Computed properties of Ga4Se3STe2 (Cm)

This crystal was built from Ga2Se2Te (I41md) by replacing 25% of the Se by S in an ordered pattern.

We optimised the atoms and lattice with plane-wave r2SCAN in our DFT code, keeping the symmetry. We then ran the hybrid HSE06 (VASP) on the result. For comparison we relaxed it with PBEsol (our DFT code).

Computing times, on virtual CPUs of a shared AMD EPYC server
Method | k-points | One run
r2SCAN (our DFT code) | 5×5×5 | 2.9 min on 2 CPUs
PBEsol (our DFT code) | 5×5×5 | 2 min on 1 CPU
DSH (our DFT code) | 3×3×3 | 84 s on 2 CPUs
HSE06 (VASP) | 3×3×3 | not given
One run is the wall time to compute the 10-atom cell from scratch, at fixed geometry with those k-points, plus any analysis of its bands, orbitals and charges, which differs between methods. One run of DSH (our DFT code) leaves out the run for its permittivity.

Spin-orbit coupling is left out of the properties listed below, though the crystal holds Te. The formation energy's elemental references include the S8 molecule.

Property | Method and value
Band gap (eV) | r2SCAN gives 2.08, HSE06 gives 2.58, PBEsol gives 1.54
Formation energy (eV/atom) | r2SCAN gives −0.645, PBEsol gives −0.499
Volume per atom (Å³) | r2SCAN gives 28.37, PBEsol gives 27.42
Mean static permittivity | r2SCAN gives 8.7, PBEsol gives 10.0
Harmonic-mean electron mass (m_e) | r2SCAN gives 0.385, PBEsol gives 0.332

In r2SCAN the gap is indirect; the valence edge is mainly Te p and Se p; the conduction edge is mainly Ga s and Se p.

At 0 K, r2SCAN finds no imaginary vibration at the zone centre.

data_Ga4Se3STe2
_symmetry_space_group_name_H-M 'Cm'
_symmetry_Int_Tables_number 8
_cell_length_a 12.765
_cell_length_b 7.287
_cell_length_c 7.298
_cell_angle_alpha 90
_cell_angle_beta 123.31
_cell_angle_gamma 90
loop_
_atom_site_label
_atom_site_fract_x
_atom_site_fract_y
_atom_site_fract_z
Ga1 0.0017 0 0.7772
Ga2 0.2497 0.2223 0.7504
Ga3 0.0014 0 0.2283
S1 0.2159 0 0.9469
Se1 0.476 0.2501 0.9781
Se2 0.2278 0 0.4753
Te1 0.6012 0 0.608
Te2 0.8512 0 0.3581